Relaxed structures: YbSe

In YbSe, every Se atom was replaced by O, S or Te. Each began in the structure of YbSe, and the atoms and the lattice relaxed within its symmetry.

YbSe (Fm-3m), relaxed in PBE (VASP) (doubtful):
{"group": "Fm-3m", "cell": {"a": 5.905}, "sites": [["Se", "4a", 0, 0, 0], ["Yb", "4b", 0, 0, 0.5]]}

YbSe (Fm-3m), relaxed in LDA (our DFT code):
{"group": "Fm-3m", "cell": {"a": 5.649}, "sites": [["Se", "4a", 0, 0, 0], ["Yb", "4b", 0, 0, 0.5]]}

YbO (Fm-3m), unstable to distortion according to a learned potential, relaxed in PBE (VASP) (doubtful):
{"group": "Fm-3m", "cell": {"a": 4.734}, "sites": [["O", "4a", 0, 0, 0], ["Yb", "4b", 0, 0, 0.5]]}

YbO (Fm-3m), unstable to distortion according to a learned potential, relaxed in LDA (our DFT code):
{"group": "Fm-3m", "cell": {"a": 4.664}, "sites": [["O", "4a", 0, 0, 0], ["Yb", "4b", 0, 0, 0.5]]}

YbO (Fm-3m), unstable to distortion according to a learned potential, relaxed in r2SCAN (our DFT code):
{"group": "Fm-3m", "cell": {"a": 4.771}, "sites": [["O", "4a", 0, 0, 0], ["Yb", "4b", 0, 0, 0.5]]}

YbS (Fm-3m), relaxed in PBE (VASP) (doubtful):
{"group": "Fm-3m", "cell": {"a": 5.651}, "sites": [["S", "4a", 0, 0, 0], ["Yb", "4b", 0, 0, 0.5]]}

YbS (Fm-3m), relaxed in LDA (our DFT code):
{"group": "Fm-3m", "cell": {"a": 5.394}, "sites": [["S", "4a", 0, 0, 0], ["Yb", "4b", 0, 0, 0.5]]}

YbTe (Fm-3m), relaxed in PBE (VASP) (doubtful):
{"group": "Fm-3m", "cell": {"a": 6.349}, "sites": [["Te", "4a", 0, 0, 0], ["Yb", "4b", 0, 0, 0.5]]}

YbTe (Fm-3m), relaxed in LDA (our DFT code):
{"group": "Fm-3m", "cell": {"a": 6.073}, "sites": [["Te", "4a", 0, 0, 0], ["Yb", "4b", 0, 0, 0.5]]}

YbS (Fm-3m), held on the lattice of YbSe, relaxed in PBE (VASP) (doubtful):
{"group": "Fm-3m", "cell": {"a": 5.905}, "sites": [["S", "4a", 0, 0, 0], ["Yb", "4b", 0, 0, 0.5]]}

YbS (Fm-3m), held on the lattice of YbSe, relaxed in LDA (our DFT code):
{"group": "Fm-3m", "cell": {"a": 5.649}, "sites": [["S", "4a", 0, 0, 0], ["Yb", "4b", 0, 0, 0.5]]}

YbS (Fm-3m), held on the lattice of YbSe, relaxed in r2SCAN (our DFT code):
{"group": "Fm-3m", "cell": {"a": 5.824}, "sites": [["S", "4a", 0, 0, 0], ["Yb", "4b", 0, 0, 0.5]]}
